Tetragonal AcInOTe2 from first principles

This crystal was modelled from AcInOS2 (P4/nmm) by replacing S by Te.

Method
We optimised the atoms and lattice with plane-wave HSE06 in our DFT code, keeping the symmetry. For comparison we relaxed it with r2SCAN (our DFT code) and the machine-learned potential MACE-MPA-0.

Computing times, on virtual CPUs of a shared AMD EPYC server
Method | k-points | One run
HSE06 (our DFT code) | 6×6×2 | 2 min on 6 CPUs
r2SCAN (our DFT code) | 6×6×2 | 89 s on 1 CPU
SCAN+rVV10 (VASP) | 6×6×2 | not given
MS2 (VASP) | 6×6×2 | not given
RS-DDH (VASP) | 4×4×1 | not given
MACE-MPA-0 | n/a | under 1 s on 1 CPU
One run is the wall time to compute the 10-atom cell from scratch, at fixed geometry with those k-points, plus any analysis of its bands, orbitals and charges, which differs between methods. One run of RS-DDH (VASP) leaves out the run for its permittivity.

A machine-learned potential finds that this structure, once disturbed, distorts and gains at least 15 meV per atom. Spin-orbit coupling is left out of the properties listed below, though the crystal holds Ac and Te.

Structure
The crystal is tetragonal (P4/nmm). Its primitive cell in fractional coordinates:
a, b, c = 4.387, 4.387, 14.594 Å; α, β, γ = 90°, 90°, 90°
O 0 0 0
O 0.5 0.5 0
Te 0.5 0 0.2065
Te 0 0.5 0.7935
Te 0.5 0 0.5873
Te 0 0.5 0.4127
In 0.5 0 0.3932
In 0 0.5 0.6068
Ac 0.5 0 0.9169
Ac 0 0.5 0.0831

Ac has 4 O at 2.51 Å; In has 6 Te at 2.72 to 3.12 Å.

Stability
At 0 K, PBEsol in our DFT code finds it unstable, with imaginary vibration at the zone centre (down to 31i cm⁻¹).

Properties
Property | HSE06 | r2SCAN | MACE-MPA-0
Band gap (eV) | 1.04 | 0.53 | n/a
Formation energy (eV/atom) | −1.723 | −1.811 | −1.650
Volume per atom (Å³) | 28.09 | 28.32 | 28.70
Harmonic-mean electron mass (m_e) | n/a | 0.896 | n/a
Harmonic-mean hole mass (m_e) | 0.39 | 0.40 | n/a
Highest TO phonon at Γ (cm⁻¹) | n/a | n/a | 392

In HSE06 the gap is direct. PBEsol in our DFT code disagrees on the band gap, giving 0.16 eV.